HgPbMg2Te4 (C2/m)

This crystal was modelled from CdSnZn2Te4 (C2/m; itself made from CdTe by substitution) by replacing Cd by Hg, then replacing Sn by Pb, then replacing Zn by Mg.

Method
VASP relaxed the cell in r2SCAN, with PBE PAW potentials (Mg, Te, Hg, Pb_d), a 500 eV cutoff, Gaussian smearing of 0.1 eV. A copy was also relaxed with PBEsol (GPAW), the machine-learned potential PET-OMat-S and SG4 (VASP).

Computing times, on virtual CPUs of a shared AMD EPYC server
Method | k-points | One run
r2SCAN (VASP) | 9×9×5 | not given
PBEsol (GPAW) | 9×9×5 | 5.7 min on 8 CPUs
SG4 (VASP) | 9×9×5 | not given
HSE06 (VASP) | 5×5×3 | not given
PET-OMat-S | n/a | under 1 s on 1 CPU
One run is the wall time to compute the 8-atom cell from scratch, at fixed geometry with those k-points, plus any analysis of its bands, orbitals and charges, which differs between methods.

A machine-learned potential finds that this structure, once disturbed, distorts and gains at least 17 meV per atom. SG4 is a GGA for solids, built on the semiclassical atom's expansion to fourth order. The density of states is a broadened average over interpolated bands, and can be 20% or more from the value at the Fermi level itself.

Structure
Monoclinic, C2/m (No. 12), with a = 14.526 Å, b = 4.345 Å, c = 7.473 Å, β = 99.7°
Mg 4i (0.7456, 0, 0.250)
Hg 2d (0, 1/2, 1/2)
Pb 2a (0, 0, 0)
Te 4i (0.1330, 0, 0.388), 4i (0.3619, 0, 0.128)

Properties
Method | Formation energy (eV/atom) | Volume per atom (Å³) | Density of states at E_F (states/eV per atom)
r2SCAN | −0.585 | 29.06 | 0.19
PBEsol | −0.483 | 28.02 | 0.22
PET-OMat-S | −0.473 | 29.60 | n/a
SG4 | −0.458 | 27.81 | 0.23

It has no band gap in r2SCAN, and the states at the Fermi level are mainly Te p.

Stability
At 0 K, PET-OMat-S finds a vibration that is very soft or unstable.